Relaxed structures: ZrTiNbN3

Superlattices of ZrTiNbN3 and HfTiNbN3 were built with (0001) interfaces. Each has n planes of Zr and then n of Hf, and n was varied. Each stands free: its atoms and lattice relaxed, so the two kinds of layer share one in-plane lattice. The two pure crystals are given unstrained, in the same structure.

HfZrTi2Nb2N6 (P3m1), 2 + 2 superlattice, relaxed in PBEsol (Quantum ESPRESSO):
{"group": "P3m1", "cell": {"a": 3.089, "c": 30.37}, "sites": [["Hf", "1b", "1/3", "2/3", 0.2079], ["Hf", "1b", "1/3", "2/3", 0.457], ["N", "1a", 0, 0, 0.0026], ["N", "1a", 0, 0, 0.2504], ["N", "1a", 0, 0, 0.4994], ["N", "1a", 0, 0, 0.7515], ["N", "1b", "1/3", "2/3", 0.087], ["N", "1b", "1/3", "2/3", 0.3361], ["N", "1b", "1/3", "2/3", 0.5851], ["N", "1b", "1/3", "2/3", 0.836], ["N", "1c", "2/3", "1/3", 0.1649], ["N", "1c", "2/3", "1/3", 0.4139], ["N", "1c", "2/3", "1/3", 0.6621], ["N", "1c", "2/3", "1/3", 0.9131], ["Nb", "1c", "2/3", "1/3", 0.0447], ["Nb", "1c", "2/3", "1/3", 0.2937], ["Nb", "1c", "2/3", "1/3", 0.5427], ["Nb", "1c", "2/3", "1/3", 0.7936], ["Ti", "1a", 0, 0, 0.124], ["Ti", "1a", 0, 0, 0.3732], ["Ti", "1a", 0, 0, 0.6229], ["Ti", "1a", 0, 0, 0.8737], ["Zr", "1b", "1/3", "2/3", 0.707], ["Zr", "1b", "1/3", "2/3", 0.9579]]}
